NaLiMgCl4 (P2/m)

This crystal was modelled from Li2MgCl4 (Cmmm) by replacing 50% of the Li by Na in an ordered pattern.

Method
Our DFT code relaxed the cell in r2SCAN, with our DFT code's soft PAW datasets, plane waves to 500 eV, Gaussian smearing of 0.02 eV. That geometry also served for the hybrid HSE06 (VASP). A copy was also relaxed with PBEsol (our DFT code).

Computing times, on virtual CPUs of a shared AMD EPYC server
Method | k-points | One run
r2SCAN (our DFT code) | 4×4×7 | 26 s on 1 CPU
PBEsol (our DFT code) | 4×4×7 | 15 s on 1 CPU
r2SCAN+D3(BJ) (our DFT code) | 4×4×7 | 16 s on 1 CPU
SCAN+rVV10 (VASP) | 4×4×7 | not given
B3LYP (VASP) | 2×2×4 | not given
HSE06 (VASP) | 2×2×4 | not given
HSE06+BSE (VASP) | 5×5×8 | not given
One run is the wall time to compute the 7-atom cell from scratch, at fixed geometry with those k-points, plus any analysis of its bands, orbitals and charges, which differs between methods. The time of a method with +BSE in its name includes its semilocal bands and screening, but not the run whose gap it borrows.

Properties
Property | Method and value
Band gap (eV) | r2SCAN gives 6.33, HSE06 gives 6.90, PBEsol gives 5.39
Formation energy (eV/atom) | r2SCAN gives −2.123, PBEsol gives −1.904
Volume per atom (Å³) | r2SCAN gives 21.67, PBEsol gives 21.44
Mean static permittivity | r2SCAN gives 6.2, PBEsol gives 6.4
Bulk modulus (GPa) | PBEsol gives 22
Harmonic-mean electron mass (m_e) | r2SCAN gives 0.417, PBEsol gives 0.407

In r2SCAN the gap is direct; the valence edge is mainly Cl p; the conduction edge is mainly Na s, Cl s and Mg s. Excitons were added by the Bethe-Salpeter equation (HSE06+BSE, in VASP), on PBEsol bands moved rigidly to the gap of HSE06. In tests, such excitons' binding energies lay up to 35% above those of published calculations. The ions are held still. In a polar crystal their screening weakens the real binding, at times severalfold if it is well under 1 eV. The equation's k-mesh and limited bands can put its refractive index 5% off, or 10% near the absorption edge. HSE06's gap is often 1 to 3 eV too narrow in a wide-gap crystal, and about 1 eV in a thin film, which puts the excitons too low by as much, and an index up to 15% too high. In HSE06+BSE, the lowest direct exciton's binding energy is 0.76 eV, the lowest bright exciton's energy is 6.14 eV and the mean refractive index at 589 nm is 1.78. The binding energy counts from the smallest direct gap, and that exciton is bright.

Stability
At 0 K, r2SCAN finds no imaginary vibration at the zone centre.

Structure
The crystal is monoclinic (P2/m). Its primitive cell in extended XYZ format, in Å:
7
Lattice="4.0432 -5.5181 0 3.6076 5.2086 0 0 0 3.703" pbc="T T T"
Na 1.804 2.604 0
Li 2.022 -2.759 0
Mg 3.825 -0.155 1.852
Cl 2.109 -0.192 0
Cl 5.541 -0.118 0
Cl 3.812 -2.647 1.852
Cl 3.839 2.338 1.852

Na has 6 Cl at 2.76 to 2.81 Å; Li has 6 Cl at 2.57 to 2.58 Å; Mg has 6 Cl at 2.49 to 2.52 Å.